Crystal record: La4PSe3 (I4/mmm)

The starting structure is a calculated one, made by putting other elements into a structure from the Materials Project or the Crystallography Open Database and relaxing it with the learned potential PET-OMat.

How was it computed?
Our DFT code relaxed the cell in r2SCAN, with our DFT code's soft PAW datasets, plane waves to 500 eV, Gaussian smearing of 0.1 eV. That geometry also served for the hybrid HSE06 (our DFT code). A copy was also relaxed with PBEsol (our DFT code).

Computing times, on virtual CPUs of a shared AMD EPYC server
Method | k-points | One run
r2SCAN (our DFT code) | 9×9×9 | 94 s on 1 CPU
r2SCAN (VASP) | 9×9×9 | not given
PBEsol (our DFT code) | 9×9×9 | 62 s on 1 CPU
r2SCAN+D3(BJ)-ATM (our DFT code) | 9×9×9 | 66 s on 2 CPUs
HSE06 (our DFT code) | 7×7×7 | 50 s on 12 CPUs
One run is the wall time to compute the 8-atom cell from scratch, at fixed geometry with those k-points, plus any analysis of its bands, orbitals and charges, which differs between methods.

The formation energy's elemental references include orthorhombic P. HSE06 tends to make a metal's bands too wide and its moments too large, so a GGA is often nearer to measurement. The density of states is a broadened average over interpolated bands, and can be 20% or more from the value at the Fermi level itself. The k-mesh alone can make changes of about 3% in the density of states, so its trend here is hardly resolved.

Where are the atoms?
Tetragonal, I4/mmm (No. 139), with a = 6.093 Å, c = 12.196 Å
P 2a (0, 0, 0)
Se 2b (0, 0, 1/2), 4d (0, 1/2, 1/4)
La 4c (0, 1/2, 0), 4e (0, 0, 0.2406)

What does the calculation predict?
Property | Method and value
Formation energy (eV/atom) | r2SCAN gives −2.193, PBEsol gives −1.952
Volume per atom (Å³) | r2SCAN gives 28.30, PBEsol gives 27.10
Bulk modulus (GPa) | PBEsol gives 78
Density of states at E_F (states/eV per atom) | r2SCAN gives 0.49, HSE06 gives 0.39, PBEsol gives 0.50
Shear modulus (GPa) | PBEsol gives 41
Debye temperature from elasticity (K) | PBEsol gives 280

It has no band gap in r2SCAN, and the states at the Fermi level are mainly La d. It has none in HSE06 either. MS-B86bl in the program VASP has no result, as it failed a test of convergence.

What is known of its stability?
At 0 K, PBEsol finds no imaginary vibration at the zone centre.